Relaxed structures: SrSb2

Superlattices of SrSb2 and BaSb2 were built with (010) interfaces. Each has n planes of Sr and then n of Ba, and n was varied. Each stands free: its atoms and lattice relaxed, so the two kinds of layer share one in-plane lattice. The two pure crystals are given unstrained, in the same structure.

SrSb2 (P21/m), relaxed in r2SCAN (VASP):
{"group": "P2_1/m", "cell": {"a": 4.934, "b": 4.337, "c": 9.344, "beta": 102.22}, "sites": [["Sb", "2e", 0.3142, 0.25, 0.5193], ["Sb", "2e", 0.454, 0.75, 0.8911], ["Sr", "2e", 0.0878, 0.75, 0.2149]]}

BaSrSb4 (Pm), 1 + 1 superlattice, relaxed in PBEsol (VASP):
{"group": "Pm", "cell": {"a": 4.952, "b": 4.351, "c": 9.174, "beta": 102.32}, "sites": [["Ba", "1b", 0.9138, 0.5, 0.7866], ["Sb", "1a", 0.4621, 0, 0.9054], ["Sb", "1a", 0.6804, 0, 0.4679], ["Sb", "1b", 0.3084, 0.5, 0.5082], ["Sb", "1b", 0.5524, 0.5, 0.1261], ["Sr", "1a", 0.0829, 0, 0.2058]]}

BaSrSb4 (P-1), 2 + 2 superlattice, relaxed in PBEsol (VASP):
{"group": "P-1", "cell": {"a": 5.006, "b": 8.679, "c": 9.089, "alpha": 90.01, "beta": 102.12, "gamma": 90.05}, "sites": [["Ba", "2i", 0.0825, 0.6248, 0.2081], ["Sb", "2i", 0.3166, 0.8767, 0.5246], ["Sb", "2i", 0.3187, 0.3728, 0.5187], ["Sb", "2i", 0.4502, 0.1175, 0.8816], ["Sb", "2i", 0.4556, 0.6322, 0.8937], ["Sr", "2i", 0.0865, 0.1256, 0.2119]]}

BaSb2 (P21/m), unstable to distortion according to a learned potential, relaxed in r2SCAN (VASP):
{"group": "P2_1/m", "cell": {"a": 5.21, "b": 4.422, "c": 9.609, "beta": 101.2}, "sites": [["Ba", "2e", 0.0858, 0.75, 0.2165], ["Sb", "2e", 0.3304, 0.25, 0.5214], ["Sb", "2e", 0.4561, 0.75, 0.8985]]}
